Relaxed structures: MoP2

Hydrostatic pressure was applied to MoP2. The atoms and the lattice relaxed at each pressure.

MoP2 (C2/m), relaxed in AM05 (VASP):
{"group": "C2/m", "cell": {"a": 8.416, "b": 3.111, "c": 7.436, "beta": 119.2}, "sites": [["Mo", "4i", 0.1575, 0, 0.2058], ["P", "4i", 0.1035, 0.5, 0.9025], ["P", "4i", 0.1396, 0, 0.5248]]}

MoP2 (C2/m), relaxed in SCAN+rVV10 (VASP):
{"group": "C2/m", "cell": {"a": 8.456, "b": 3.151, "c": 7.459, "beta": 119.26}, "sites": [["Mo", "4i", 0.1583, 0, 0.2069], ["P", "4i", 0.1015, 0.5, 0.9033], ["P", "4i", 0.1379, 0, 0.5248]]}

MoP2 (C2/m), at 3 GPa, relaxed in r2SCAN (our DFT code):
{"group": "C2/m", "cell": {"a": 8.438, "b": 3.148, "c": 7.461, "beta": 119.25}, "sites": [["Mo", "4i", 0.1582, 0, 0.2065], ["P", "4i", 0.1023, 0.5, 0.9038], ["P", "4i", 0.1388, 0, 0.525]]}

MoP2 (C2/m), at 3 GPa, relaxed in PBEsol (our DFT code):
{"group": "C2/m", "cell": {"a": 8.404, "b": 3.106, "c": 7.418, "beta": 119.22}, "sites": [["Mo", "4i", 0.1577, 0, 0.206], ["P", "4i", 0.1032, 0.5, 0.9017], ["P", "4i", 0.1392, 0, 0.5248]]}

MoP2 (C2/m), at 3 GPa, relaxed in HSE06 (our DFT code):
{"group": "C2/m", "cell": {"a": 8.4, "b": 3.108, "c": 7.425, "beta": 119.41}, "sites": [["Mo", "4i", 0.1589, 0, 0.2069], ["P", "4i", 0.1016, 0.5, 0.902], ["P", "4i", 0.1379, 0, 0.5237]]}

MoP2 (C2/m), at 3 GPa, relaxed in LDA (CP2K):
{"group": "C2/m", "cell": {"a": 8.37, "b": 3.106, "c": 7.389, "beta": 119.25}, "sites": [["Mo", "4i", 0.1577, 0, 0.2062], ["P", "4i", 0.1031, 0.5, 0.9014], ["P", "4i", 0.1391, 0, 0.5252]]}

MoP2 (C2/m), at 6 GPa, relaxed in r2SCAN (our DFT code):
{"group": "C2/m", "cell": {"a": 8.402, "b": 3.128, "c": 7.432, "beta": 119.27}, "sites": [["Mo", "4i", 0.1583, 0, 0.2065], ["P", "4i", 0.1028, 0.5, 0.9036], ["P", "4i", 0.1386, 0, 0.5247]]}

MoP2 (C2/m), at 6 GPa, relaxed in PBEsol (our DFT code):
{"group": "C2/m", "cell": {"a": 8.371, "b": 3.087, "c": 7.389, "beta": 119.25}, "sites": [["Mo", "4i", 0.1577, 0, 0.2059], ["P", "4i", 0.1035, 0.5, 0.9015], ["P", "4i", 0.1389, 0, 0.5245]]}

MoP2 (C2/m), at 6 GPa, relaxed in HSE06 (our DFT code):
{"group": "C2/m", "cell": {"a": 8.367, "b": 3.09, "c": 7.397, "beta": 119.43}, "sites": [["Mo", "4i", 0.1589, 0, 0.2069], ["P", "4i", 0.102, 0.5, 0.9018], ["P", "4i", 0.1377, 0, 0.5234]]}

MoP2 (C2/m), at 6 GPa, relaxed in LDA (CP2K):
{"group": "C2/m", "cell": {"a": 8.338, "b": 3.088, "c": 7.362, "beta": 119.28}, "sites": [["Mo", "4i", 0.1577, 0, 0.2062], ["P", "4i", 0.1034, 0.5, 0.9012], ["P", "4i", 0.1388, 0, 0.5248]]}

MoP2 (C2/m), at 9 GPa, relaxed in r2SCAN (our DFT code):
{"group": "C2/m", "cell": {"a": 8.368, "b": 3.109, "c": 7.405, "beta": 119.3}, "sites": [["Mo", "4i", 0.1583, 0, 0.2065], ["P", "4i", 0.1033, 0.5, 0.9035], ["P", "4i", 0.1384, 0, 0.5244]]}

MoP2 (C2/m), at 9 GPa, relaxed in PBEsol (our DFT code):
{"group": "C2/m", "cell": {"a": 8.341, "b": 3.069, "c": 7.362, "beta": 119.28}, "sites": [["Mo", "4i", 0.1578, 0, 0.2059], ["P", "4i", 0.1039, 0.5, 0.9012], ["P", "4i", 0.1387, 0, 0.5241]]}

MoP2 (C2/m), at 9 GPa, relaxed in HSE06 (our DFT code):
{"group": "C2/m", "cell": {"a": 8.337, "b": 3.073, "c": 7.371, "beta": 119.44}, "sites": [["Mo", "4i", 0.1589, 0, 0.2068], ["P", "4i", 0.1024, 0.5, 0.9016], ["P", "4i", 0.1376, 0, 0.5232]]}

MoP2 (C2/m), at 9 GPa, relaxed in LDA (CP2K):
{"group": "C2/m", "cell": {"a": 8.308, "b": 3.07, "c": 7.337, "beta": 119.3}, "sites": [["Mo", "4i", 0.1577, 0, 0.2061], ["P", "4i", 0.1038, 0.5, 0.901], ["P", "4i", 0.1386, 0, 0.5245]]}

MoP2 (C2/m), at 12 GPa, relaxed in r2SCAN (our DFT code):
{"group": "C2/m", "cell": {"a": 8.336, "b": 3.091, "c": 7.379, "beta": 119.32}, "sites": [["Mo", "4i", 0.1583, 0, 0.2065], ["P", "4i", 0.1037, 0.5, 0.9034], ["P", "4i", 0.1382, 0, 0.5241]]}

MoP2 (C2/m), at 12 GPa, relaxed in PBEsol (our DFT code):
{"group": "C2/m", "cell": {"a": 8.312, "b": 3.052, "c": 7.337, "beta": 119.31}, "sites": [["Mo", "4i", 0.1578, 0, 0.2059], ["P", "4i", 0.1042, 0.5, 0.901], ["P", "4i", 0.1384, 0, 0.5238]]}

MoP2 (C2/m), at 12 GPa, relaxed in AM05 (VASP):
{"group": "C2/m", "cell": {"a": 8.293, "b": 3.039, "c": 7.327, "beta": 119.31}, "sites": [["Mo", "4i", 0.1576, 0, 0.2058], ["P", "4i", 0.1048, 0.5, 0.9014], ["P", "4i", 0.1385, 0, 0.5235]]}

MoP2 (C2/m), at 12 GPa, relaxed in SCAN+rVV10 (VASP):
{"group": "C2/m", "cell": {"a": 8.326, "b": 3.076, "c": 7.349, "beta": 119.33}, "sites": [["Mo", "4i", 0.1588, 0, 0.2069], ["P", "4i", 0.1026, 0.5, 0.9024], ["P", "4i", 0.1369, 0, 0.5234]]}

MoP2 (C2/m), at 12 GPa, relaxed in HSE06 (our DFT code):
{"group": "C2/m", "cell": {"a": 8.309, "b": 3.057, "c": 7.346, "beta": 119.46}, "sites": [["Mo", "4i", 0.1589, 0, 0.2068], ["P", "4i", 0.1027, 0.5, 0.9014], ["P", "4i", 0.1374, 0, 0.5229]]}

MoP2 (C2/m), at 12 GPa, relaxed in LDA (CP2K):
{"group": "C2/m", "cell": {"a": 8.28, "b": 3.054, "c": 7.313, "beta": 119.33}, "sites": [["Mo", "4i", 0.1577, 0, 0.2061], ["P", "4i", 0.1042, 0.5, 0.9008], ["P", "4i", 0.1383, 0, 0.5242]]}
